Sn2Si3Ge11 (Pm)

This crystal was modelled from Sn5Ge11 (Pm; itself made from Ge by substitution) by replacing 60% of the Sn by Si in an ordered pattern.

Structure relaxed by r2SCAN in the program VASP. Also run on that structure: the hybrid HSE06 (VASP). Relaxed separately: the machine-learned potential SevenNet-l3i5.

Computing times, on virtual CPUs of a shared server
Method | k-points | One run
r2SCAN (VASP) | 3×6×2 | not given
r2SCAN (GPAW) | 3×6×2 | 3.1 min on 8 CPUs
r2SCAN+rVV10 (VASP) | 3×6×2 | not given
HSE06 (VASP) | 2×3×1 | not given
SevenNet-l3i5 | n/a | under 1 s on 1 CPU
One run is the wall time to compute the 16-atom cell from scratch, at fixed geometry with those k-points, plus any analysis of its bands, orbitals and charges, which differs between methods.

The crystal is monoclinic (Pm). Its primitive cell in POSCAR format:
Sn2Si3Ge11
1.0
7.0288 0 0.005
0 4.0485 0
-0.0018 0 13.3057
Ge Sn Si
11 2 3
Direct
0.0023 0 0.4108
0.9992 0 0.5953
0.335 0 0.3437
0.1686 0.5 0.6528
0.1797 0.5 0.8359
0.3374 0 0.1536
0.4992 0.5 0.4086
0.4988 0.5 0.5928
0.4997 0.5 0.905
0.8327 0.5 0.3545
0.6632 0 0.6575
0.9966 0 0.9052
0.8313 0.5 0.1578
0.0161 0 0.0964
0.4883 0.5 0.0882
0.6519 0 0.8419

Band gap (eV): r2SCAN gives 0.00, HSE06 gives 0.44
Formation energy (eV/atom): r2SCAN gives 0.067, SevenNet-l3i5 gives 0.055
Volume per atom (Å³): r2SCAN gives 23.66, SevenNet-l3i5 gives 24.50
Bulk modulus (GPa): SevenNet-l3i5 gives 58

It has no band gap in r2SCAN.

At 0 K, SevenNet-l3i5 finds no imaginary vibration in a supercell of 32 atoms. In r2SCAN it is unstable against its elements.